Crystal record: Zn4HgSeTe4 (I-4)

This crystal was modelled from Cd4HgSeTe4 (I-4; itself made from CdTe by substitution) by replacing Cd by Zn.

How was it computed?
Structure relaxed by HSE06 in our DFT code. Also run on that structure: MS0 (VASP). Relaxed separately: r2SCAN (our DFT code) and the machine-learned potential MACE-MPA-0.

Computing times, on virtual CPUs of a shared AMD EPYC server
Method | k-points | One run
HSE06 (our DFT code) | 6×6×6 | 66 s on 12 CPUs
r2SCAN (our DFT code) | 6×6×6 | 3.2 min on 1 CPU
MS0 (VASP) | 6×6×6 | not given
r2SCAN+rVV10 (VASP) | 6×6×6 | not given
B3LYP (VASP) | 3×3×3 | not given
MACE-MPA-0 | n/a | under 1 s on 1 CPU
One run is the wall time to compute the 10-atom cell from scratch, at fixed geometry with those k-points, plus any analysis of its bands, orbitals and charges, which differs between methods.

Spin-orbit coupling is left out of the properties listed below, though the crystal holds Hg and Te. MS0 is the first meta-GGA “made simple”. MS0 typically makes a semiconductor's gap 0.6 eV too narrow.

Where are the atoms?
{"space_group": "I-4 (No. 82)", "abc_angstrom": [9.694, 9.694, 6.137], "angles": [90, 90, 90], "sites": [["Se", "2a", 0, 0, 0], ["Zn", "8g", 0.1884, 0.0947, 0.2355], ["Te", "8g", 0.3935, 0.2118, 0.0143], ["Hg", "2c", 0, 0.5, 0.25]]}

Zn has 1 Se at 2.50 and 3 Te at 2.66 Å; Hg has 4 Te at 2.81 Å.

What is known of its stability?
At 0 K, MACE-MPA-0 finds no imaginary vibration in a supercell of 80 atoms.

What does the calculation predict?
Band gap (eV): HSE06 gives 1.63, r2SCAN gives 1.24, MS0 gives 0.93
Formation energy (eV/atom): HSE06 gives −0.585, r2SCAN gives −0.530, MACE-MPA-0 gives −0.459
Volume per atom (Å³): HSE06 gives 28.83, r2SCAN gives 28.48, MACE-MPA-0 gives 29.75
Bulk modulus (GPa): MACE-MPA-0 gives 43
Harmonic-mean electron mass (m_e): r2SCAN gives 0.092
Harmonic-mean hole mass (m_e): r2SCAN gives 0.22

In HSE06 the gap is direct. The force field Stillinger-Weber disagrees on the bulk modulus, giving 62 GPa.